Cubic MnFe2O4 from first principles

The starting structure is Materials Project mp-18750.

VASP relaxed the atoms and the lattice in PBE+U, with PBE PAW potentials (O, Mn_pv, Fe_pv), a 520 eV cutoff, Gaussian smearing of 0.05 eV, U = 3.9 eV on Mn d, U = 5.3 eV on Fe d and 5×5×5 k-points along the computed cell's own vectors. r2SCAN was run once at that geometry, with no U, from the same starting spins. The spins are collinear and spin–orbit coupling is left out, so no moment has an orbital part. An atom's moment is the part within a sphere round it, so the atoms' moments needn't add up to the cell's. In a test, such moments on V to Ni lay typically 0.2 to 0.4 μB from measured ordered moments. In a test, a search of spin orders like the one below ended with antiparallel spins for three in four known antiferromagnets, and with parallel ones for seven in eight ferromagnets.

Computing times, on virtual CPUs of a shared Intel Xeon server
Method | k-points | Work | Runs | Total CPU time
PBE+U (VASP) | 5×5×5 | 1 cell of 14 atoms, relaxed | 7 | 29 min
r2SCAN (VASP) | 5×5×5 | 1 cell of 14 atoms, fixed geometry | 1 | 12 min
A total includes any relaxation, mostly from another method's geometry, and further runs for band edges, spin states, other properties or references, whose cells and meshes can differ.

The PBE+U formation energy is against the pure elements, each relaxed by the same method but with no U on Mn or Fe. It includes the fitted corrections of Wang et al. (2021) that the Materials Project uses: −0.687 eV for each O, −1.668 eV for each Mn and −2.256 eV for each Fe. In a test on known compounds, such values lay typically 0.05 eV per atom from measured enthalpies, and over 0.18 in one case of ten. It doesn't show whether the crystal is stable against other compounds.

The crystal is cubic, Fd-3m (No. 227, origin choice 1), with a = 8.626 Å. These and the sites are of the conventional cell, and the computed one has 14 atoms.

Element | Site | Position | Spin moment in PBE+U (μB) | Spin moment in r2SCAN (μB)
O | 32e | 0.1131, 0.1131, 0.3869 | 0.23 | 0.27
Mn | 8a | 0, 0, 0 | −4.48 | −4.28
Fe | 16d | 0.1250, 0.1250, 0.6250 | 4.27 | 4.09

Property | Method and value
Net spin moment of the 14-atom cell | PBE+U gives 10.00 μB, r2SCAN gives 10.00 μB
Formation energy | PBE+U gives −1.843 eV/atom
Volume | PBE+U gives 11.46 Å³ per atom

In PBE+U the state given has antiparallel spins that don't cancel, and a gap at the computed k-points. Its spins started with sizes of 5 μB on Mn and 5 μB on Fe. The crystal was first relaxed from a start with parallel spins, and two other patterns of signs were then tried at that geometry. The lower lay 124 meV per atom of Fe or Mn below the first state, so it was relaxed in its turn and is the one given. The first had parallel spins, with a net moment of 30.00 μB for this cell. An order that wasn't tried may lie lower. The relaxation kept the symmetry of the atoms and their starting spins. Any distortions of under 0.02 Å were then averaged out. The crystal started in the space group Imma and ended in Fd-3m. That change may belong to this one state at 0 K, and need not be seen in a sample.

The measured lattice constant a is 8.51 Å (quoted by Aslibeiki et al., 2019; the middle of 3 reports), while PBE+U gives 8.626 Å. The measured formation enthalpy is −1.82 eV/atom at 298 K (quoted by Wang et al., 2021; it is an enthalpy at finite temperature), while PBE+U gives −1.843 eV/atom. The measured saturation moment per atom is 0.6429 μB (quoted by Simon et al., 2021; it includes the orbital moment), while PBE+U gives 0.71 μB.